Relaxed structures: MgHg2Zn2Te5

In MgHg2Zn2Te5, every Zn atom was replaced by Be or Pb. Each began in the structure of MgHg2Zn2Te5, and the atoms and the lattice relaxed within its symmetry.

MgHg2Zn2Te5 (Imm2), relaxed in PBEsol (VASP):
{"group": "Imm2", "cell": {"a": 4.457, "b": 4.466, "c": 31.755}, "sites": [["Hg", "2b", 0, 0.5, 0.2939], ["Hg", "2b", 0, 0.5, 0.9006], ["Mg", "2b", 0, 0.5, 0.506], ["Te", "2a", 0, 0, 0.0584], ["Te", "2a", 0, 0, 0.2404], ["Te", "2a", 0, 0, 0.4544], ["Te", "2a", 0, 0, 0.6497], ["Te", "2a", 0, 0, 0.8474], ["Zn", "2b", 0, 0.5, 0.1039], ["Zn", "2b", 0, 0.5, 0.6952]]}

MgHg2Zn2Te5 (Imm2), relaxed in r2SCAN (VASP):
{"group": "Imm2", "cell": {"a": 4.485, "b": 4.496, "c": 32.016}, "sites": [["Hg", "2b", 0, 0.5, 0.294], ["Hg", "2b", 0, 0.5, 0.9011], ["Mg", "2b", 0, 0.5, 0.5061], ["Te", "2a", 0, 0, 0.0578], ["Te", "2a", 0, 0, 0.2403], ["Te", "2a", 0, 0, 0.4553], ["Te", "2a", 0, 0, 0.6493], ["Te", "2a", 0, 0, 0.8478], ["Zn", "2b", 0, 0.5, 0.1034], ["Zn", "2b", 0, 0.5, 0.6949]]}

MgHg2Zn2Te5 (Imm2), relaxed in AM05 (SIESTA):
{"group": "Imm2", "cell": {"a": 4.506, "b": 4.514, "c": 31.982}, "sites": [["Hg", "2a", 0, 0, 0.2945], ["Hg", "2a", 0, 0, 0.9008], ["Mg", "2a", 0, 0, 0.5057], ["Te", "2b", 0, 0.5, 0.0578], ["Te", "2b", 0, 0.5, 0.2413], ["Te", "2b", 0, 0.5, 0.4539], ["Te", "2b", 0, 0.5, 0.6496], ["Te", "2b", 0, 0.5, 0.8477], ["Zn", "2a", 0, 0, 0.1033], ["Zn", "2a", 0, 0, 0.6954]]}

MgHg2Be2Te5 (Imm2), relaxed in PBEsol (VASP):
{"group": "Imm2", "cell": {"a": 4.279, "b": 4.297, "c": 31.547}, "sites": [["Be", "2a", 0, 0, 0.1082], ["Be", "2a", 0, 0, 0.6912], ["Hg", "2a", 0, 0, 0.2879], ["Hg", "2a", 0, 0, 0.9004], ["Mg", "2a", 0, 0, 0.5116], ["Te", "2b", 0, 0.5, 0.0675], ["Te", "2b", 0, 0.5, 0.2314], ["Te", "2b", 0, 0.5, 0.4573], ["Te", "2b", 0, 0.5, 0.6499], ["Te", "2b", 0, 0.5, 0.8445]]}

MgHg2Be2Te5 (Imm2), relaxed in r2SCAN (VASP):
{"group": "Imm2", "cell": {"a": 4.312, "b": 4.33, "c": 31.809}, "sites": [["Be", "2a", 0, 0, 0.1076], ["Be", "2a", 0, 0, 0.6911], ["Hg", "2a", 0, 0, 0.2882], ["Hg", "2a", 0, 0, 0.9009], ["Mg", "2a", 0, 0, 0.5115], ["Te", "2b", 0, 0.5, 0.0665], ["Te", "2b", 0, 0.5, 0.2316], ["Te", "2b", 0, 0.5, 0.458], ["Te", "2b", 0, 0.5, 0.6496], ["Te", "2b", 0, 0.5, 0.8449]]}

MgHg2Pb2Te5 (Imm2), unstable to distortion according to a learned potential, relaxed in HSE06 (VASP):
{"group": "Imm2", "cell": {"a": 4.731, "b": 4.735, "c": 35.34}, "sites": [["Hg", "2a", 0, 0, 0.0987], ["Hg", "2a", 0, 0, 0.689], ["Mg", "2a", 0, 0, 0.5103], ["Pb", "2a", 0, 0, 0.2928], ["Pb", "2a", 0, 0, 0.9088], ["Te", "2b", 0, 0.5, 0.0533], ["Te", "2b", 0, 0.5, 0.2349], ["Te", "2b", 0, 0.5, 0.4671], ["Te", "2b", 0, 0.5, 0.644], ["Te", "2b", 0, 0.5, 0.8511]]}

MgHg2Pb2Te5 (Imm2), unstable to distortion according to a learned potential, relaxed in PBEsol (VASP):
{"group": "Imm2", "cell": {"a": 4.683, "b": 4.695, "c": 35.124}, "sites": [["Hg", "2b", 0, 0.5, 0.099], ["Hg", "2b", 0, 0.5, 0.6892], ["Mg", "2b", 0, 0.5, 0.5102], ["Pb", "2b", 0, 0.5, 0.2928], ["Pb", "2b", 0, 0.5, 0.9084], ["Te", "2a", 0, 0, 0.0536], ["Te", "2a", 0, 0, 0.235], ["Te", "2a", 0, 0, 0.4667], ["Te", "2a", 0, 0, 0.6443], ["Te", "2a", 0, 0, 0.851]]}

MgHg2Pb2Te5 (Imm2), unstable to distortion according to a learned potential, relaxed in r2SCAN (VASP):
{"group": "Imm2", "cell": {"a": 4.728, "b": 4.738, "c": 35.409}, "sites": [["Hg", "2b", 0, 0.5, 0.0985], ["Hg", "2b", 0, 0.5, 0.6889], ["Mg", "2b", 0, 0.5, 0.5103], ["Pb", "2b", 0, 0.5, 0.2929], ["Pb", "2b", 0, 0.5, 0.9088], ["Te", "2a", 0, 0, 0.053], ["Te", "2a", 0, 0, 0.235], ["Te", "2a", 0, 0, 0.4674], ["Te", "2a", 0, 0, 0.6439], ["Te", "2a", 0, 0, 0.8513]]}

MgHg2Pb2Te5 (Imm2), unstable to distortion according to a learned potential, relaxed in AM05 (SIESTA):
{"group": "Imm2", "cell": {"a": 4.743, "b": 4.748, "c": 35.177}, "sites": [["Hg", "2a", 0, 0, 0.099], ["Hg", "2a", 0, 0, 0.6894], ["Mg", "2a", 0, 0, 0.5104], ["Pb", "2a", 0, 0, 0.2925], ["Pb", "2a", 0, 0, 0.9083], ["Te", "2b", 0, 0.5, 0.0542], ["Te", "2b", 0, 0.5, 0.2345], ["Te", "2b", 0, 0.5, 0.4666], ["Te", "2b", 0, 0.5, 0.6443], ["Te", "2b", 0, 0.5, 0.8506]]}
